Orthorhombic LiCuCoO2 from first principles

The starting structure is that of LiCu2O2 (Pnma), with the Cu on one of its sites replaced by Co.

Method
VASP relaxed the atoms and the lattice in PBE+U, with PBE PAW potentials (Li_sv, O, Co, Cu), a 520 eV cutoff, Gaussian smearing of 0.05 eV, U = 3.32 eV on Co d and 4×8×2 k-points along the computed cell's own vectors. r2SCAN was run once at that geometry, with no U, from the same starting spins. The spins are collinear and spin–orbit coupling is left out, so no moment has an orbital part. An atom's moment is the part within a sphere round it, so the atoms' moments needn't add up to the cell's. In a test, such moments on V to Ni lay typically 0.2 to 0.4 μB from measured ordered moments. In a test, a search of spin orders like the one below ended with antiparallel spins for three in four known antiferromagnets, and with parallel ones for seven in eight ferromagnets.

Computing times, on virtual CPUs of a shared Intel Xeon server
Method | k-points | Work | Runs | Total CPU time
PBE+U (VASP) | 4×8×2 | 1 cell of 20 atoms, relaxed | 7 | 5.3 h
r2SCAN (VASP) | 4×8×2 | 1 cell of 20 atoms, fixed geometry | 1 | 2 h
A total includes any relaxation, mostly from another method's geometry, and further runs for band edges, spin states, other properties or references, whose cells and meshes can differ.

The PBE+U formation energy is against the pure elements, each relaxed by the same method but with no U on Co. It includes the fitted corrections of Wang et al. (2021) that the Materials Project uses: −0.687 eV for each O and −1.638 eV for each Co. In a test on known compounds, such values lay typically 0.05 eV per atom from measured enthalpies, and over 0.18 in one case of ten. It doesn't show whether the crystal is stable against other compounds.

Results
Property | Method and value
Net spin moment of the 20-atom cell | PBE+U gives 0.00 μB, r2SCAN gives 0.01 μB
Formation energy | PBE+U gives −1.351 eV/atom
Volume | PBE+U gives 10.46 Å³ per atom

In PBE+U the state given has antiparallel spins that cancel, and a gap at the computed k-points. Its spins started with sizes of 4 μB on Co. The crystal was first relaxed from a start with parallel spins, and two other patterns of signs were then tried at that geometry. The lower lay 15 meV per atom of Co below the first state, so it was relaxed in its turn and is the one given. The first had parallel spins, with a net moment of 12.00 μB for this cell. An order that wasn't tried may lie lower. The relaxation kept the symmetry of the atoms and their starting spins. Any distortions of under 0.02 Å were then averaged out.

Structure
The crystal is orthorhombic (Pnma). Its 20-atom cell in JSON:
{"lattice_angstrom": [[5.8843, 0.0, 0.0], [0.0, 2.9552, 0.0], [0.0, 0.0, 12.0328]], "species": ["Li", "Li", "Li", "Li", "O", "O", "O", "O", "O", "O", "O", "O", "Co", "Co", "Co", "Co", "Cu", "Cu", "Cu", "Cu"], "fractional": [[0.8833, 0.75, 0.4262], [0.1167, 0.25, 0.5738], [0.3833, 0.75, 0.0738], [0.6167, 0.25, 0.9262], [0.3804, 0.75, 0.5947], [0.1196, 0.25, 0.0947], [0.8804, 0.75, 0.9053], [0.6304, 0.25, 0.095], [0.3696, 0.75, 0.905], [0.1304, 0.25, 0.405], [0.6196, 0.25, 0.4053], [0.8696, 0.75, 0.595], [0.6241, 0.25, 0.5876], [0.1241, 0.25, 0.9124], [0.8759, 0.75, 0.0876], [0.3759, 0.75, 0.4124], [0.6273, 0.25, 0.2499], [0.3727, 0.75, 0.7501], [0.1273, 0.25, 0.2501], [0.8727, 0.75, 0.7499]]}

Spin moments in μB, in the same order of atoms:
PBE+U: 0.00 0.00 0.00 0.00 0.07 0.07 −0.07 0.08 −0.08 −0.08 −0.07 0.08 2.64 −2.64 2.64 −2.64 −0.01 0.01 0.01 −0.01
r2SCAN: 0.00 0.00 0.00 0.00 0.10 0.10 −0.10 0.11 −0.11 −0.11 −0.10 0.11 2.57 −2.57 2.57 −2.57 −0.01 0.01 0.01 −0.01